Relaxed structures: Au3AgIn

Biaxial strain was applied to Au3AgIn in the (0001) plane. Positive strain is tensile. The atoms and the rest of the lattice relaxed, so that the only stress is the imposed one.

Au3AgIn (P3m1), -2% biaxial strain in the (0001) plane, relaxed in LDA (VASP):
{"group": "P3m1", "cell": {"a": 4.386, "c": 5.712}, "sites": [["Ag", "1a", 0, 0, 0.6515], ["Au", "1a", 0, 0, 0.1687], ["Au", "1b", "1/3", "2/3", 0.9848], ["Au", "1c", "2/3", "1/3", 0.8335], ["In", "1c", "2/3", "1/3", 0.3615]]}

Au3AgIn (P3m1), -1% biaxial strain in the (0001) plane, relaxed in LDA (VASP):
{"group": "P3m1", "cell": {"a": 4.431, "c": 5.614}, "sites": [["Ag", "1a", 0, 0, 0.6549], ["Au", "1a", 0, 0, 0.1673], ["Au", "1b", "1/3", "2/3", 0.9835], ["Au", "1c", "2/3", "1/3", 0.836], ["In", "1c", "2/3", "1/3", 0.3583]]}

Au3AgIn (P3m1), +1% biaxial strain in the (0001) plane, relaxed in LDA (VASP):
{"group": "P3m1", "cell": {"a": 4.521, "c": 5.506}, "sites": [["Ag", "1a", 0, 0, 0.6598], ["Au", "1a", 0, 0, 0.1662], ["Au", "1b", "1/3", "2/3", 0.9807], ["Au", "1c", "2/3", "1/3", 0.8391], ["In", "1c", "2/3", "1/3", 0.3542]]}

Au3AgIn (P3m1), +2% biaxial strain in the (0001) plane, relaxed in LDA (VASP):
{"group": "P3m1", "cell": {"a": 4.565, "c": 5.464}, "sites": [["Ag", "1a", 0, 0, 0.6621], ["Au", "1a", 0, 0, 0.1664], ["Au", "1b", "1/3", "2/3", 0.9796], ["Au", "1c", "2/3", "1/3", 0.8397], ["In", "1c", "2/3", "1/3", 0.3522]]}

Au3AgIn (P3m1), +2% biaxial strain in the (0001) plane, other dimensions held, relaxed in LDA (VASP):
{"group": "P3m1", "cell": {"a": 4.565, "c": 5.557}, "sites": [["Ag", "1a", 0, 0, 0.6618], ["Au", "1a", 0, 0, 0.1667], ["Au", "1b", "1/3", "2/3", 0.9786], ["Au", "1c", "2/3", "1/3", 0.8393], ["In", "1c", "2/3", "1/3", 0.3536]]}
